Relaxed structures: Zn2Sb2O7

A uniaxial stress strained Zn2Sb2O7 along [001]. Positive strain is tensile. The atoms and the rest of the lattice relaxed, so that the only stress is the imposed one.

Zn2Sb2O7 (C2/m), relaxed in HSE06 (VASP):
{"group": "C2/m", "cell": {"a": 6.204, "b": 9.68, "c": 5.348, "beta": 93.01}, "sites": [["O", "2c", 0, 0, 0.5], ["O", "4i", 0.0921, 0.5, 0.2935], ["O", "8j", 0.2444, 0.1671, 0.185], ["Sb", "4i", 0.2227, 0.5, 0.6321], ["Zn", "4g", 0, 0.2673, 0]]}

Zn2Sb2O7 (C2/m), -1.2% uniaxial strain along [001], relaxed in HSE06 (VASP):
{"group": "C2/m", "cell": {"a": 6.214, "b": 9.743, "c": 5.283, "beta": 93.16}, "sites": [["O", "2c", 0, 0, 0.5], ["O", "4i", 0.0911, 0.5, 0.2905], ["O", "8j", 0.2443, 0.167, 0.1854], ["Sb", "4i", 0.2231, 0.5, 0.6326], ["Zn", "4g", 0, 0.2677, 0]]}

Zn2Sb2O7 (C2/m), -1.2% uniaxial strain along [001], relaxed in PBEsol (VASP):
{"group": "C2/m", "cell": {"a": 6.252, "b": 9.684, "c": 5.221, "beta": 93.6}, "sites": [["O", "2c", 0, 0, 0.5], ["O", "4i", 0.0893, 0.5, 0.2817], ["O", "8j", 0.2443, 0.1716, 0.1881], ["Sb", "4i", 0.2235, 0.5, 0.6325], ["Zn", "4g", 0, 0.2711, 0]]}

Zn2Sb2O7 (C2/m), +1.2% uniaxial strain along [001], relaxed in HSE06 (VASP):
{"group": "C2/m", "cell": {"a": 6.197, "b": 9.608, "c": 5.412, "beta": 92.98}, "sites": [["O", "2c", 0, 0, 0.5], ["O", "4i", 0.0926, 0.5, 0.2962], ["O", "8j", 0.2443, 0.1674, 0.1848], ["Sb", "4i", 0.2228, 0.5, 0.6314], ["Zn", "4g", 0, 0.2681, 0]]}

Zn2Sb2O7 (C2/m), +1.2% uniaxial strain along [001], relaxed in PBEsol (VASP):
{"group": "C2/m", "cell": {"a": 6.234, "b": 9.558, "c": 5.347, "beta": 93.29}, "sites": [["O", "2c", 0, 0, 0.5], ["O", "4i", 0.0913, 0.5, 0.2878], ["O", "8j", 0.2445, 0.1718, 0.1867], ["Sb", "4i", 0.2228, 0.5, 0.6313], ["Zn", "4g", 0, 0.2705, 0]]}

Zn2Sb2O7 (C2/m), +1.2% uniaxial strain along [001], relaxed in r2SCAN (VASP):
{"group": "C2/m", "cell": {"a": 6.237, "b": 9.468, "c": 5.345, "beta": 93.65}, "sites": [["O", "2c", 0, 0, 0.5], ["O", "4i", 0.0887, 0.5, 0.2891], ["O", "8j", 0.2436, 0.1716, 0.1893], ["Sb", "4i", 0.2243, 0.5, 0.6286], ["Zn", "4g", 0, 0.272, 0]]}

Zn2Sb2O7 (C2/m), +2.4% uniaxial strain along [001], relaxed in HSE06 (VASP):
{"group": "C2/m", "cell": {"a": 6.181, "b": 9.568, "c": 5.476, "beta": 92.61}, "sites": [["O", "2c", 0, 0, 0.5], ["O", "4i", 0.0946, 0.5, 0.2995], ["O", "8j", 0.2448, 0.1671, 0.1838], ["Sb", "4i", 0.2218, 0.5, 0.6315], ["Zn", "4g", 0, 0.2658, 0]]}

Zn2Sb2O7 (C2/m), +2.4% uniaxial strain along [001], relaxed in PBEsol (VASP):
{"group": "C2/m", "cell": {"a": 6.222, "b": 9.505, "c": 5.411, "beta": 93.05}, "sites": [["O", "2c", 0, 0, 0.5], ["O", "4i", 0.0927, 0.5, 0.2909], ["O", "8j", 0.2447, 0.1717, 0.1858], ["Sb", "4i", 0.2223, 0.5, 0.6311], ["Zn", "4g", 0, 0.2696, 0]]}

Zn2Sb2O7 (C2/m), +2.4% uniaxial strain along [001], relaxed in r2SCAN (VASP):
{"group": "C2/m", "cell": {"a": 6.225, "b": 9.415, "c": 5.408, "beta": 93.49}, "sites": [["O", "2c", 0, 0, 0.5], ["O", "4i", 0.0899, 0.5, 0.2922], ["O", "8j", 0.2437, 0.1716, 0.1884], ["Sb", "4i", 0.2239, 0.5, 0.6284], ["Zn", "4g", 0, 0.2717, 0]]}

Zn2Sb2O7 (C2/m), +2.4% uniaxial strain along [001], other dimensions held, relaxed in HSE06 (VASP):
{"group": "C2/m", "cell": {"a": 6.205, "b": 9.679, "c": 5.476, "beta": 93.1}, "sites": [["O", "2c", 0, 0, 0.5], ["O", "4i", 0.0932, 0.5, 0.3004], ["O", "8j", 0.2444, 0.1654, 0.1815], ["Sb", "4i", 0.2228, 0.5, 0.6327], ["Zn", "4g", 0, 0.2677, 0]]}

Zn2Sb2O7 (C2/m), +2.4% uniaxial strain along [001], other dimensions held, relaxed in PBEsol (VASP):
{"group": "C2/m", "cell": {"a": 6.245, "b": 9.617, "c": 5.411, "beta": 93.54}, "sites": [["O", "2c", 0, 0, 0.5], ["O", "4i", 0.0914, 0.5, 0.2919], ["O", "8j", 0.2444, 0.1698, 0.1829], ["Sb", "4i", 0.2233, 0.5, 0.6324], ["Zn", "4g", 0, 0.2705, 0]]}

Zn2Sb2O7 (C2/m), +2.4% uniaxial strain along [001], other dimensions held, relaxed in r2SCAN (VASP):
{"group": "C2/m", "cell": {"a": 6.249, "b": 9.524, "c": 5.409, "beta": 93.9}, "sites": [["O", "2c", 0, 0, 0.5], ["O", "4i", 0.0888, 0.5, 0.2931], ["O", "8j", 0.2434, 0.1697, 0.1857], ["Sb", "4i", 0.2248, 0.5, 0.6297], ["Zn", "4g", 0, 0.2723, 0]]}
